Relaxed structures: Sr2ZnMoO6

In Sr2ZnMoO6, every Sr atom was replaced by Ca or Ba. Each began in the structure of Sr2ZnMoO6, and the atoms and the lattice relaxed within its symmetry.

Ca2ZnMoO6 (I4/m), unstable to distortion according to a learned potential, relaxed in r2SCAN (VASP):
{"group": "I4/m", "cell": {"a": 5.441, "c": 7.889}, "sites": [["Ca", "4d", 0, 0.5, 0.25], ["Mo", "2a", 0, 0, 0], ["O", "4e", 0, 0, 0.2421], ["O", "8h", 0.1717, 0.3061, 0], ["Zn", "2b", 0, 0, 0.5]]}

Ca2ZnMoO6 (I4/m), held on the lattice of Sr2ZnMoO6, relaxed in PBEsol (VASP):
{"group": "I4/m", "cell": {"a": 5.543, "c": 8.012}, "sites": [["Ca", "4d", 0, 0.5, 0.25], ["Mo", "2a", 0, 0, 0], ["O", "4e", 0, 0, 0.2404], ["O", "8h", 0.1687, 0.3044, 0], ["Zn", "2b", 0, 0, 0.5]]}
